Relaxed structures: Nb2CN

Films of Nb2CN were cut with (10-10) or (11-20) faces. Each has the bulk's composition, and bare surfaces. The in-plane lattice was held at the bulk's, and all atoms relaxed.

The (10-10) surface of Nb2CN (P-3m1), 10.4 Å film, relaxed in PBEsol (Quantum ESPRESSO):
16
Lattice="3.0132 0 0 0 5.4277 0 0 0 22.5691" pbc="T T F"
Nb 0 4.032 6.757
C 1.507 5.398 7.303
N 1.507 2.674 7.396
Nb 0 1.274 8.167
Nb 1.507 4.058 9.166
N 0 2.696 9.99
C 0 5.421 9.97
Nb 1.507 1.318 10.813
Nb 0 4.109 11.756
C 1.507 0.006 12.599
N 1.507 2.731 12.579
Nb 0 1.369 13.403
Nb 1.507 4.154 14.402
N 0 2.754 15.173
C 0 0.029 15.266
Nb 1.507 1.396 15.812

The (11-20) surface of Nb2CN (P-3m1), 10.5 Å film, relaxed in PBEsol (Quantum ESPRESSO):
28
Lattice="5.4277 0 0 0 5.219 0 0 0 22.0405" pbc="T T F"
C 0 2.61 6.526
Nb 1.364 1.116 6.613
N 2.714 2.61 6.618
Nb 4.063 4.103 6.613
C 0 0 7.934
N 2.714 0 7.986
Nb 4.102 1.688 7.998
Nb 1.326 3.531 7.998
Nb 1.337 0.884 9.514
C 0 2.61 9.512
N 2.714 2.61 9.539
Nb 4.091 4.335 9.514
C 0 0 11.02
N 2.714 0 11.02
Nb 4.11 1.728 11.02
Nb 1.318 3.491 11.02
Nb 1.337 0.884 12.527
C 0 2.61 12.528
N 2.714 2.61 12.502
Nb 4.091 4.335 12.527
Nb 4.102 1.688 14.042
Nb 1.326 3.531 14.042
C 0 0 14.106
N 2.714 0 14.055
Nb 1.364 1.116 15.428
N 2.714 2.61 15.422
Nb 4.063 4.103 15.428
C 0 2.61 15.514
